Relaxed structures from a DFT study of As on Te's site in Bi2Te3 (R-3m)

They can include metastable forms and reference structures, such as a clean host or a free molecule. Learned potentials proposed many of the starting structures, and made any amorphous part.

A periodic cell (AsBi20Te29, net moment 1 μB), relaxed in HSE06:
50
Lattice="-10.9873 3.8061 0 -2.1975 6.3435 -10.4599 -2.1975 -8.8809 -10.4599" pbc="T T T"
Bi -13.143 0.006 -18.873
Bi -8.759 -0.014 -18.848
Te -10.983 -1.304 -17.133
Te -6.581 -1.323 -17.119
Te -13.217 2.494 -17.109
Te -13.177 -2.486 -14.25
Te -8.76 -2.485 -14.26
Te -6.602 1.278 -14.251
As -4.39 -2.5 -14.189
Te -11.006 1.321 -14.25
Te -13.189 5.079 -14.236
Te -8.775 5.112 -14.215
Bi -6.464 -3.699 -12.632
Bi -4.434 -0.15 -12.629
Bi -13.333 0.106 -12.631
Bi -10.97 -3.773 -12.506
Bi -8.83 0.013 -12.513
Bi -11.005 3.824 -12.501
Bi -6.593 3.801 -12.507
Bi -13.198 7.603 -12.505
Te -4.394 -5.077 -10.455
Te -10.974 6.345 -10.455
Te -6.582 6.336 -10.458
Te -8.771 -5.081 -10.45
Te -10.998 -1.269 -10.434
Te -6.619 -1.279 -10.442
Te -2.203 -1.263 -10.443
Te -8.787 2.532 -10.45
Te -4.384 2.53 -10.432
Bi -2.198 -6.376 -8.394
Bi -4.401 -2.561 -8.397
Bi -8.824 -2.547 -8.423
Bi -10.988 1.235 -8.405
Bi -6.579 1.243 -8.406
Bi -2.188 1.259 -8.398
Bi -4.375 5.017 -8.419
Bi -8.775 5.055 -8.391
Te -2.213 -3.851 -6.671
Te -6.606 -3.843 -6.67
Te -8.797 -0.04 -6.679
Te -4.401 -0.04 -6.668
Te -10.993 3.768 -6.67
Te -6.595 3.763 -6.668
Te -2.19 3.791 -6.665
Te -2.184 -1.241 -3.771
Te -8.779 2.58 -3.763
Te -4.355 2.596 -3.802
Bi -2.196 1.297 -2.059
Bi -6.577 1.317 -2.043
Te -10.977 3.805 -0.005

A periodic cell (AsBi20Te29, charge +1), relaxed in DD-RSH-CAM:
50
Lattice="-10.9873 3.8061 0 -2.1975 6.3435 -10.4599 -2.1975 -8.8809 -10.4599" pbc="T T T"
Bi -8.783 0.024 -18.891
Bi -13.111 0.087 -18.78
Te -10.956 -1.309 -17.112
Te -8.845 2.476 -17.125
Te -13.18 2.557 -17.119
Te -6.623 -1.233 -17.046
Te -4.385 -4.7 -16.604
As -4.412 -2.885 -14.696
Te -13.122 -2.595 -14.316
Te -8.79 -2.491 -14.29
Te -10.989 1.322 -14.305
Te -13.173 5.146 -14.258
Te -6.583 1.339 -14.248
Bi -13.35 -0.048 -12.901
Bi -6.501 -3.836 -12.768
Bi -10.944 -3.785 -12.461
Bi -8.821 0.019 -12.525
Bi -10.985 3.854 -12.515
Bi -6.627 3.866 -12.534
Bi -13.135 7.669 -12.534
Bi -4.434 0.262 -12.409
Te -4.381 -5.06 -10.482
Te -6.582 -1.25 -10.467
Te -8.796 2.532 -10.459
Te -4.403 2.508 -10.53
Te -8.775 -5.083 -10.435
Te -2.191 -1.274 -10.393
Te -11.017 -1.228 -10.446
Te -11.008 6.307 -10.446
Te -6.535 6.287 -10.416
Te -2.199 6.325 -10.435
Bi -2.175 0.983 -8.526
Bi -2.193 -6.315 -8.446
Bi -4.46 -2.608 -8.376
Bi -8.817 -2.496 -8.435
Bi -10.961 1.198 -8.371
Bi -6.608 1.197 -8.414
Bi -8.782 5.052 -8.383
Bi -4.368 5.188 -8.159
Te -4.415 -0.083 -6.662
Te -11.015 3.733 -6.661
Te -2.231 -3.871 -6.644
Te -8.796 -0.053 -6.616
Te -6.609 3.752 -6.632
Te -6.589 -1.212 -3.824
Te -2.169 -1.211 -3.799
Te -4.404 2.487 -3.791
Te -8.726 2.609 -3.758
Bi -2.184 1.247 -2.002
Bi -6.598 1.253 -2.017

A periodic cell (AsBi20Te29, charge -1), relaxed in DD-RSH-CAM:
50
Lattice="-10.9873 3.8061 0 -2.1975 6.3435 -10.4599 -2.1975 -8.8809 -10.4599" pbc="T T T"
Bi -13.16 0.005 -18.872
Bi -8.776 -0.02 -18.851
Te -11.004 -1.315 -17.111
Te -6.599 -1.333 -17.103
Te -13.239 2.476 -17.081
Te -8.818 2.489 -17.111
Te -13.164 -2.47 -14.27
Te -8.742 -2.465 -14.278
Te -10.984 1.335 -14.266
Te -6.582 1.289 -14.264
Te -13.175 5.094 -14.256
As -4.371 -2.495 -14.218
Te -8.757 5.125 -14.235
Bi -6.446 -3.698 -12.634
Bi -4.411 -0.171 -12.628
Bi -13.319 0.116 -12.626
Bi -10.962 -3.761 -12.51
Bi -8.813 0.015 -12.512
Bi -10.991 3.829 -12.505
Bi -6.574 3.795 -12.508
Bi -13.188 7.604 -12.508
Te -13.174 -5.072 -10.466
Te -4.394 -5.077 -10.456
Te -10.975 6.349 -10.455
Te -6.587 6.342 -10.457
Te -8.775 -5.081 -10.45
Te -10.997 -1.272 -10.434
Te -6.62 -1.28 -10.439
Te -2.203 -1.262 -10.441
Te -8.789 2.535 -10.448
Te -4.386 2.534 -10.429
Bi -2.211 -6.381 -8.393
Bi -8.838 -2.559 -8.419
Bi -4.415 -2.568 -8.393
Bi -11.004 1.234 -8.401
Bi -6.593 1.244 -8.402
Bi -2.203 1.261 -8.398
Bi -4.385 5.016 -8.422
Bi -8.788 5.054 -8.389
Te -8.814 -0.054 -6.659
Te -4.416 -0.053 -6.653
Te -11.008 3.751 -6.652
Te -2.228 -3.865 -6.649
Te -6.608 3.757 -6.647
Te -2.203 3.776 -6.643
Te -2.169 -1.228 -3.792
Te -8.764 2.595 -3.786
Te -4.337 2.609 -3.828
Bi -6.561 1.321 -2.051
Bi -2.182 1.301 -2.065

A periodic cell (AsBi20Te29, net moment 1 μB), relaxed in DD-RSH-CAM:
50
Lattice="-10.9873 3.8061 0 -2.1975 6.3435 -10.4599 -2.1975 -8.8809 -10.4599" pbc="T T T"
Bi -13.144 0.007 -18.864
Bi -8.761 -0.013 -18.838
Te -10.987 -1.311 -17.104
Te -6.585 -1.33 -17.091
Te -13.222 2.486 -17.079
Te -8.805 2.495 -17.101
Te -13.175 -2.478 -14.278
Te -8.757 -2.48 -14.288
Te -11.001 1.328 -14.277
Te -6.598 1.285 -14.28
Te -13.186 5.087 -14.265
As -4.386 -2.493 -14.22
Te -8.772 5.117 -14.244
Bi -6.461 -3.699 -12.642
Bi -4.433 -0.152 -12.639
Bi -13.332 0.107 -12.64
Bi -10.969 -3.773 -12.514
Bi -8.827 0.012 -12.523
Bi -11.005 3.824 -12.509
Bi -6.59 3.801 -12.516
Bi -13.197 7.603 -12.513
Te -8.77 -5.081 -10.451
Te -4.393 -5.079 -10.456
Te -8.786 2.533 -10.45
Te -10.974 6.347 -10.455
Te -6.584 6.336 -10.457
Te -10.999 -1.267 -10.434
Te -6.62 -1.279 -10.441
Te -2.203 -1.263 -10.443
Te -4.383 2.528 -10.432
Bi -2.199 -6.376 -8.386
Bi -4.402 -2.561 -8.389
Bi -8.827 -2.547 -8.413
Bi -10.989 1.237 -8.396
Bi -6.581 1.244 -8.396
Bi -2.189 1.258 -8.389
Bi -4.375 5.017 -8.411
Bi -8.777 5.055 -8.381
Te -8.8 -0.046 -6.65
Te -2.215 -3.86 -6.643
Te -4.405 -0.047 -6.64
Te -10.998 3.761 -6.64
Te -6.598 3.758 -6.639
Te -2.192 3.782 -6.637
Te -2.179 -1.234 -3.802
Te -8.776 2.588 -3.791
Te -4.352 2.603 -3.83
Bi -6.575 1.316 -2.053
Bi -2.195 1.296 -2.068
Te -10.977 3.805 -0.005
